Relaxed structures: WB2

In WB2, every W atom was replaced by V or Re. Each began in the structure of WB2, and the atoms and the lattice relaxed within its symmetry.

WB2 (R-3m), relaxed in mBEEF (VASP):
{"group": "R-3m", "cell": {"a": 2.984, "c": 20.932}, "sites": [["B", "6c", 0, 0, 0.1815], ["B", "6c", 0, 0, 0.3319], ["W", "6c", 0, 0, 0.0766]]}

VB2 (R-3m), relaxed in mBEEF (VASP):
{"group": "R-3m", "cell": {"a": 2.919, "c": 20.083}, "sites": [["B", "6c", 0, 0, 0.1811], ["B", "6c", 0, 0, 0.3346], ["V", "6c", 0, 0, 0.0751]]}

VB2 (R-3m), relaxed in HSE06 (our DFT code):
{"group": "R-3m", "cell": {"a": 2.918, "c": 19.847}, "sites": [["B", "6c", 0, 0, 0.1816], ["B", "6c", 0, 0, 0.3347], ["V", "6c", 0, 0, 0.0746]]}

ReB2 (R-3m), relaxed in PBEsol (our DFT code):
{"group": "R-3m", "cell": {"a": 2.955, "c": 20.951}, "sites": [["B", "6c", 0, 0, 0.1832], ["B", "6c", 0, 0, 0.328], ["Re", "6c", 0, 0, 0.0798]]}

ReB2 (R-3m), relaxed in mBEEF (VASP):
{"group": "R-3m", "cell": {"a": 2.938, "c": 21.01}, "sites": [["B", "6c", 0, 0, 0.1825], ["B", "6c", 0, 0, 0.3292], ["Re", "6c", 0, 0, 0.0803]]}

ReB2 (R-3m), relaxed in HSE06 (our DFT code):
{"group": "R-3m", "cell": {"a": 2.956, "c": 20.881}, "sites": [["B", "6c", 0, 0, 0.1836], ["B", "6c", 0, 0, 0.3277], ["Re", "6c", 0, 0, 0.0799]]}

VB2 (R-3m), held on the lattice of WB2, relaxed in r2SCAN (our DFT code):
{"group": "R-3m", "cell": {"a": 3.01, "c": 20.941}, "sites": [["B", "6c", 0, 0, 0.1802], ["B", "6c", 0, 0, 0.3346], ["V", "6c", 0, 0, 0.0753]]}

VB2 (R-3m), held on the lattice of WB2, relaxed in PBEsol (our DFT code):
{"group": "R-3m", "cell": {"a": 3.0, "c": 20.908}, "sites": [["B", "6c", 0, 0, 0.1805], ["B", "6c", 0, 0, 0.3344], ["V", "6c", 0, 0, 0.075]]}

VB2 (R-3m), held on the lattice of WB2, relaxed in mBEEF (VASP):
{"group": "R-3m", "cell": {"a": 2.984, "c": 20.933}, "sites": [["B", "6c", 0, 0, 0.1803], ["B", "6c", 0, 0, 0.3345], ["V", "6c", 0, 0, 0.076]]}

VB2 (R-3m), held on the lattice of WB2, relaxed in HSE06 (our DFT code):
{"group": "R-3m", "cell": {"a": 3.002, "c": 20.885}, "sites": [["B", "6c", 0, 0, 0.1805], ["B", "6c", 0, 0, 0.3347], ["V", "6c", 0, 0, 0.0754]]}
